Tetragonal PbSnHf2O6 from first principles

PbSnHf2O6 was derived from PbSnZr2O6 (Pmmm; itself made from PbTiO3 by substitution) by replacing Zr by Hf.

How was it computed?
PBEsol: plane-wave DFT (our DFT code), gave the structure
HSE03: hybrid DFT (our DFT code), at the PBEsol geometry
MACE-MPA-0: machine-learned potential, relaxed for itself

Computing times, on virtual CPUs of a shared Intel Xeon (Granite Rapids) server
Method | k-points | One run
PBEsol (our DFT code) | 6×6×3 | 28 s on 1 CPU
revTPSS (VASP) | 6×6×3 | not given
HSE03 (our DFT code) | 4×4×2 | 74 s on 4 CPUs
MACE-MPA-0 | n/a | under 1 s on 1 CPU
One run is the wall time to compute the 10-atom cell from scratch, at fixed geometry with those k-points, plus any analysis of its bands, orbitals and charges, which differs between methods.

A machine-learned potential finds that this structure, once disturbed, distorts and gains at least 59 meV per atom. Spin-orbit coupling is left out of the properties listed below, though the crystal holds Pb.

Where are the atoms?
The crystal is tetragonal (P4/mmm). Its primitive cell in fractional coordinates:
a, b, c = 4.113, 4.113, 8.225 Å; α, β, γ = 90°, 90°, 90°
O 0.5 0.5 0
O 0.5 0 0.2489
O 0 0.5 0.2489
O 0.5 0.5 0.5
O 0.5 0 0.7511
O 0 0.5 0.7511
Hf 0.5 0.5 0.2492
Hf 0.5 0.5 0.7508
Sn 0 0 0
Pb 0 0 0.5

Hf has 6 O at 2.05 to 2.06 Å.

What does the calculation predict?
Property | PBEsol | HSE03 | MACE-MPA-0
Band gap (eV) | 1.98 | 2.82 | n/a
Formation energy (eV/atom) | −2.480 | n/a | −2.650
Volume per atom (Å³) | 13.91 | n/a | 14.30
Bulk modulus (GPa) | 177 | n/a | 171
Shear modulus (GPa) | 86 | n/a | 77

In PBEsol the gap is direct; the valence edge is mainly O p; the conduction edge is mainly Sn p and Pb p.

What is known of its stability?
At 0 K, PBEsol finds it unstable, with imaginary vibration at the zone centre (down to 157i cm⁻¹).